Crystal record: TaNb3C2 (Pmc21)

TaNb3C2 was modelled from Nb2C (Pnma) by replacing 25% of the Nb by Ta in an ordered pattern.

Structure relaxed by r2SCAN in our DFT code. Relaxed separately: PBEsol (our DFT code) and the machine-learned potential PET-OMat-S.

Computing times, on virtual CPUs of a shared AMD EPYC server
Method | k-points | One run
r2SCAN (our DFT code) | 3×11×7 | 1.7 min on 1 CPU
PBEsol (our DFT code) | 3×11×7 | 71 s on 1 CPU
LAK (VASP) | 3×11×7 | not given
PET-OMat-S | n/a | under 1 s on 1 CPU
One run is the wall time to compute the 12-atom cell from scratch, at fixed geometry with those k-points, plus any analysis of its bands, orbitals and charges, which differs between methods.

The formation energy's elemental references include diamond-cubic C. The density of states is a broadened average over interpolated bands, and can be 20% or more from the value at the Fermi level itself.

The crystal is orthorhombic (Pmc21). Its primitive cell in fractional coordinates:
a, b, c = 10.959, 3.088, 4.967 Å; α, β, γ = 90°, 90°, 90°
C 0.3755 0.25 0.4921
C 0.6248 0.75 0.5133
C 0.1248 0.75 0.9867
C 0.8755 0.25 0.0079
Nb 0.046 0.25 0.2436
Nb 0.9538 0.75 0.7511
Nb 0.4538 0.75 0.7489
Nb 0.546 0.25 0.2564
Nb 0.7963 0.75 0.2639
Nb 0.2963 0.75 0.2361
Ta 0.2036 0.25 0.734
Ta 0.7036 0.25 0.766

At 0 K, PBEsol finds no imaginary vibration at the zone centre. Its r2SCAN energy of mixing from Nb2C and Ta2C in the Pnma structure is +5 meV/atom.

Formation energy (eV/atom): r2SCAN gives −0.649, PBEsol gives −0.589, PET-OMat-S gives −0.529
Volume per atom (Å³): r2SCAN gives 14.01, PBEsol gives 13.74, PET-OMat-S gives 14.18
Bulk modulus (GPa): r2SCAN gives 247, PBEsol gives 249, PET-OMat-S gives 233
Density of states within 0.4 eV of E_F (states/eV per atom): r2SCAN gives 0.32, PBEsol gives 0.42
Shear modulus (GPa): r2SCAN gives 135, PBEsol gives 132, PET-OMat-S gives 104

It has no band gap in r2SCAN, and the states at the Fermi level are mainly Nb d and Ta d.